Relaxed structures: Hg7ZnTe8

In Hg7ZnTe8, one Te atom in 16 (site 4 of 8) was replaced by P or As. All runs used one cell of 32 atoms, in which the atoms and the lattice relaxed.

Hg7ZnTe8 (Pm), relaxed in r2SCAN:
{"group": "Pm", "cell": {"a": 7.99, "b": 4.6, "c": 15.288, "beta": 99.92}, "sites": [["Hg", "1a", 0.0007, 0, 0.9971], ["Hg", "1a", 0.4965, 0, 0.5019], ["Hg", "1a", 0.7504, 0, 0.2489], ["Hg", "1b", 0.005, 0.5, 0.5046], ["Hg", "1b", 0.2493, 0.5, 0.25], ["Hg", "1b", 0.4965, 0.5, 0.9935], ["Hg", "1b", 0.7485, 0.5, 0.7512], ["Te", "1a", 0.1916, 0, 0.5737], ["Te", "1a", 0.438, 0, 0.314], ["Te", "1a", 0.6868, 0, 0.0598], ["Te", "1a", 0.9512, 0, 0.8088], ["Te", "1b", 0.1884, 0.5, 0.0624], ["Te", "1b", 0.4204, 0.5, 0.8045], ["Te", "1b", 0.6873, 0.5, 0.563], ["Te", "1b", 0.9393, 0.5, 0.3159], ["Zn", "1a", 0.2501, 0, 0.7508]]}

Hg7ZnTe8 (Pm), relaxed in PBEsol:
{"group": "Pm", "cell": {"a": 7.916, "b": 4.559, "c": 15.137, "beta": 99.93}, "sites": [["Hg", "1a", 0.0007, 0, 0.997], ["Hg", "1a", 0.4964, 0, 0.5019], ["Hg", "1a", 0.7502, 0, 0.249], ["Hg", "1b", 0.005, 0.5, 0.5046], ["Hg", "1b", 0.2491, 0.5, 0.25], ["Hg", "1b", 0.4968, 0.5, 0.9938], ["Hg", "1b", 0.7486, 0.5, 0.7512], ["Te", "1a", 0.1915, 0, 0.5735], ["Te", "1a", 0.4378, 0, 0.3139], ["Te", "1a", 0.6868, 0, 0.0599], ["Te", "1a", 0.9507, 0, 0.8087], ["Te", "1b", 0.1884, 0.5, 0.0622], ["Te", "1b", 0.4211, 0.5, 0.8047], ["Te", "1b", 0.6872, 0.5, 0.5628], ["Te", "1b", 0.939, 0.5, 0.3158], ["Zn", "1a", 0.2506, 0, 0.7511]]}

P substituting for Te (site 4 of 8) in Hg7ZnTe8 (Pm), 1 in 16, relaxed in r2SCAN:
32
Lattice="0 9.1101 0 7.9042 -4.5551 0.0024 -5.274 0 -14.9777" pbc="T T T"
Te 2.513 0 -12.187
Te 2.509 4.555 -12.164
Te -1.21 2.285 -12.121
Te -1.21 6.825 -12.121
Zn -0.012 0 -11.3
Hg -3.937 2.282 -11.29
Zn -0.011 4.555 -11.269
Hg -3.937 6.828 -11.29
Te -0.005 0 -8.613
Te -0.011 4.555 -8.603
Te 3.955 -2.271 -8.45
Te 3.955 2.271 -8.45
Hg -2.606 0 -7.491
Hg 1.291 2.281 -7.524
Hg -2.599 4.555 -7.457
Hg 1.291 6.829 -7.524
Te 5.273 0 -4.661
Te 1.344 2.329 -4.697
Te 5.216 4.555 -4.672
Te 1.344 6.781 -4.697
Hg 2.59 0 -3.671
Hg -1.286 2.238 -3.688
Hg -1.286 6.872 -3.688
Hg 2.635 4.555 -3.354
Te 6.547 -2.218 -0.888
Te 2.681 0 -0.854
Te 6.547 2.218 -0.888
P 2.638 4.555 -0.883
Hg 7.877 -4.555 -0.07
Hg 0.299 4.555 -0.066
Hg 3.804 2.538 -0.02
Hg 3.804 6.572 -0.02

P substituting for Te (site 4 of 8) in Hg7ZnTe8 (Pm), 1 in 16, relaxed in PBEsol:
32
Lattice="0 9.0345 0 7.8255 -4.5173 0 -5.217 0 -14.8458" pbc="T T T"
Te 2.496 0 -12.085
Te 2.493 4.517 -12.056
Te -1.198 2.266 -12.022
Te -1.198 6.769 -12.022
Zn -0.011 0 -11.202
Hg -3.896 2.267 -11.182
Zn -0.012 4.517 -11.175
Hg -3.896 6.768 -11.182
Te 0.002 0 -8.536
Te -0.004 4.517 -8.528
Te 3.917 -2.255 -8.376
Te 3.917 2.255 -8.376
Hg 1.277 2.262 -7.451
Hg 1.277 6.773 -7.451
Hg -2.573 0 -7.424
Hg -2.571 4.517 -7.404
Te 1.331 2.311 -4.652
Te 1.331 6.724 -4.652
Te 5.222 0 -4.629
Te 5.165 4.517 -4.632
Hg -1.279 2.225 -3.656
Hg -1.279 6.81 -3.656
Hg 2.569 0 -3.647
Hg 2.609 4.517 -3.34
Te 6.485 -2.2 -0.88
Te 2.658 0 -0.852
Te 6.485 2.2 -0.88
P 2.614 4.517 -0.879
Hg 0.284 4.517 -0.064
Hg 7.803 4.517 -0.053
Hg 3.772 2.505 -0.024
Hg 3.772 6.529 -0.024

As substituting for Te (site 4 of 8) in Hg7ZnTe8 (Pm), 1 in 16, relaxed in r2SCAN:
32
Lattice="0 9.148 0 7.9139 -4.574 0 -5.276 0 -15.0312" pbc="T T T"
Hg -1.431 2.478 -15.01
Hg -1.431 6.67 -15.01
Te 2.517 0 -12.202
Te 2.519 4.574 -12.207
Te -1.204 2.289 -12.14
Te -1.204 6.859 -12.14
Zn -0.01 0 -11.314
Hg -3.942 2.288 -11.317
Zn -0.005 4.574 -11.303
Hg -3.942 6.86 -11.317
Te -0.001 0 -8.638
Te -0.002 4.574 -8.635
Te 3.964 -2.283 -8.479
Te 3.964 2.283 -8.479
Hg 1.292 2.289 -7.562
Hg 1.292 6.859 -7.562
Hg -2.607 0 -7.524
Hg -2.601 4.574 -7.499
Te 5.284 0 -4.694
Te 1.341 2.325 -4.734
Te 5.239 4.574 -4.707
Te 1.341 6.823 -4.734
Hg 2.6 0 -3.707
Hg -1.291 2.254 -3.719
Hg -1.291 6.894 -3.719
Hg 2.637 4.574 -3.451
Te 6.563 -2.243 -0.913
Te 2.674 0 -0.88
Te 6.563 2.243 -0.913
As 2.639 4.574 -0.886
Hg 7.889 4.574 -0.05
Hg 0.21 4.574 -0.021

As substituting for Te (site 4 of 8) in Hg7ZnTe8 (Pm), 1 in 16, relaxed in PBEsol:
32
Lattice="0 9.0638 0 7.8421 -4.5319 0.0002 -5.2284 0 -14.8854" pbc="T T T"
Hg -1.41 2.443 -14.867
Hg -1.41 6.621 -14.867
Te 2.498 0 -12.087
Te 2.502 4.532 -12.084
Te -1.197 2.268 -12.026
Te -1.197 6.796 -12.026
Zn -0.01 0 -11.206
Hg -3.906 2.27 -11.203
Zn -0.007 4.532 -11.197
Hg -3.906 6.794 -11.203
Te 0.001 0 -8.551
Te -0.002 4.532 -8.548
Te 3.926 -2.263 -8.394
Te 3.926 2.263 -8.394
Hg -2.58 0 -7.452
Hg 1.279 2.268 -7.483
Hg 1.279 6.796 -7.483
Hg -2.578 4.532 -7.435
Te 5.234 0 -4.65
Te 1.327 2.305 -4.683
Te 5.19 4.532 -4.66
Te 1.327 6.759 -4.683
Hg 2.58 0 -3.676
Hg -1.285 2.237 -3.684
Hg -1.285 6.827 -3.684
Hg 2.613 4.532 -3.435
Te 6.505 -2.224 -0.902
Te 2.651 0 -0.873
Te 6.505 2.224 -0.902
As 2.617 4.532 -0.88
Hg 0.197 4.532 -0.023
Hg 7.822 4.532 -0.037
